Relaxed structures: InN

One point defect at a time was put into InN: N vacancy; In vacancy; In interstitial. The perfect cell has 32 atoms. Its lattice was held, and the atoms relaxed.

A neutral N vacancy in InN (Fm-3m), 32-atom cell, relaxed in PBEsol (Quantum ESPRESSO):
{"group": "Im-3m", "cell": {"a": 9.281}, "sites": [["In", "8c", 0.25, 0.25, 0.25], ["In", "12d", 0, 0.25, 0.5], ["In", "12e", 0, 0, 0.252], ["N", "6b", 0, 0, 0.5], ["N", "24h", 0, 0.2492, 0.2492]]}
